Relaxed structures: Ta3Mo5

In Ta3Mo5, every Mo atom was replaced by Nb or W. Each began in the structure of Ta3Mo5, and the atoms and the lattice relaxed within its symmetry.

Ta3Mo5 (Pmmm), relaxed in AM05 (VASP):
{"group": "Pmmm", "cell": {"a": 3.18, "b": 4.468, "c": 9.028}, "sites": [["Mo", "1a", 0, 0, 0], ["Mo", "1c", 0, 0, 0.5], ["Mo", "1f", 0.5, 0.5, 0], ["Mo", "2s", 0.5, 0, 0.2487], ["Ta", "1h", 0.5, 0.5, 0.5], ["Ta", "2r", 0, 0.5, 0.2433]]}

Ta3Mo5 (Pmmm), relaxed in MS2 (VASP):
{"group": "Pmmm", "cell": {"a": 3.191, "b": 4.483, "c": 9.074}, "sites": [["Mo", "1a", 0, 0, 0], ["Mo", "1c", 0, 0, 0.5], ["Mo", "1f", 0.5, 0.5, 0], ["Mo", "2s", 0.5, 0, 0.2489], ["Ta", "1h", 0.5, 0.5, 0.5], ["Ta", "2r", 0, 0.5, 0.2434]]}

Ta3Mo5 (Pmmm), relaxed in LDA (SIESTA):
{"group": "Pmmm", "cell": {"a": 3.163, "b": 4.448, "c": 8.987}, "sites": [["Mo", "1a", 0, 0, 0], ["Mo", "1c", 0, 0, 0.5], ["Mo", "1f", 0.5, 0.5, 0], ["Mo", "2s", 0.5, 0, 0.2488], ["Ta", "1h", 0.5, 0.5, 0.5], ["Ta", "2r", 0, 0.5, 0.2438]]}

Ta3Nb5 (Pmmm), relaxed in PBEsol (Quantum ESPRESSO):
{"group": "Pmmm", "cell": {"a": 3.281, "b": 4.618, "c": 9.26}, "sites": [["Nb", "1a", 0, 0, 0], ["Nb", "1c", 0, 0, 0.5], ["Nb", "1f", 0.5, 0.5, 0], ["Nb", "2s", 0.5, 0, 0.2527], ["Ta", "1h", 0.5, 0.5, 0.5], ["Ta", "2r", 0, 0.5, 0.2483]]}

Ta3Nb5 (Pmmm), relaxed in MS2 (VASP):
{"group": "Pmmm", "cell": {"a": 3.304, "b": 4.639, "c": 9.34}, "sites": [["Nb", "1a", 0, 0, 0], ["Nb", "1c", 0, 0, 0.5], ["Nb", "1f", 0.5, 0.5, 0], ["Nb", "2s", 0.5, 0, 0.253], ["Ta", "1h", 0.5, 0.5, 0.5], ["Ta", "2r", 0, 0.5, 0.2498]]}

Ta3W5 (Pmmm), relaxed in PBEsol (Quantum ESPRESSO):
{"group": "Pmmm", "cell": {"a": 3.19, "b": 4.503, "c": 9.053}, "sites": [["Ta", "1h", 0.5, 0.5, 0.5], ["Ta", "2r", 0, 0.5, 0.2453], ["W", "1a", 0, 0, 0], ["W", "1c", 0, 0, 0.5], ["W", "1f", 0.5, 0.5, 0], ["W", "2s", 0.5, 0, 0.2493]]}

Ta3W5 (Pmmm), relaxed in AM05 (VASP):
{"group": "Pmmm", "cell": {"a": 3.187, "b": 4.5, "c": 9.05}, "sites": [["Ta", "1h", 0.5, 0.5, 0.5], ["Ta", "2r", 0, 0.5, 0.2452], ["W", "1a", 0, 0, 0], ["W", "1c", 0, 0, 0.5], ["W", "1f", 0.5, 0.5, 0], ["W", "2s", 0.5, 0, 0.2492]]}

Ta3W5 (Pmmm), relaxed in MS2 (VASP):
{"group": "Pmmm", "cell": {"a": 3.181, "b": 4.495, "c": 9.029}, "sites": [["Ta", "1h", 0.5, 0.5, 0.5], ["Ta", "2r", 0, 0.5, 0.2449], ["W", "1a", 0, 0, 0], ["W", "1c", 0, 0, 0.5], ["W", "1f", 0.5, 0.5, 0], ["W", "2s", 0.5, 0, 0.2491]]}

Ta3Nb5 (Pmmm), held on the lattice of Ta3Mo5, relaxed in r2SCAN (VASP):
{"group": "Pmmm", "cell": {"a": 3.208, "b": 4.498, "c": 9.13}, "sites": [["Nb", "1a", 0, 0, 0], ["Nb", "1c", 0, 0, 0.5], ["Nb", "1f", 0.5, 0.5, 0], ["Nb", "2s", 0.5, 0, 0.2529], ["Ta", "1h", 0.5, 0.5, 0.5], ["Ta", "2r", 0, 0.5, 0.2477]]}

Ta3Nb5 (Pmmm), held on the lattice of Ta3Mo5, relaxed in PBEsol (Quantum ESPRESSO):
{"group": "Pmmm", "cell": {"a": 3.181, "b": 4.468, "c": 9.032}, "sites": [["Nb", "1a", 0, 0, 0], ["Nb", "1c", 0, 0, 0.5], ["Nb", "1f", 0.5, 0.5, 0], ["Nb", "2s", 0.5, 0, 0.2522], ["Ta", "1h", 0.5, 0.5, 0.5], ["Ta", "2r", 0, 0.5, 0.2481]]}

Ta3Nb5 (Pmmm), held on the lattice of Ta3Mo5, relaxed in MS2 (VASP):
{"group": "Pmmm", "cell": {"a": 3.191, "b": 4.483, "c": 9.074}, "sites": [["Nb", "1a", 0, 0, 0], ["Nb", "1c", 0, 0, 0.5], ["Nb", "1f", 0.5, 0.5, 0], ["Nb", "2s", 0.5, 0, 0.2522], ["Ta", "1h", 0.5, 0.5, 0.5], ["Ta", "2r", 0, 0.5, 0.2495]]}

Ta3Nb5 (Pmmm), held on the lattice of Ta3Mo5, relaxed in LDA (SIESTA):
{"group": "Pmmm", "cell": {"a": 3.163, "b": 4.448, "c": 8.987}, "sites": [["Nb", "1a", 0, 0, 0], ["Nb", "1c", 0, 0, 0.5], ["Nb", "1f", 0.5, 0.5, 0], ["Nb", "2s", 0.5, 0, 0.252], ["Ta", "1h", 0.5, 0.5, 0.5], ["Ta", "2r", 0, 0.5, 0.2487]]}
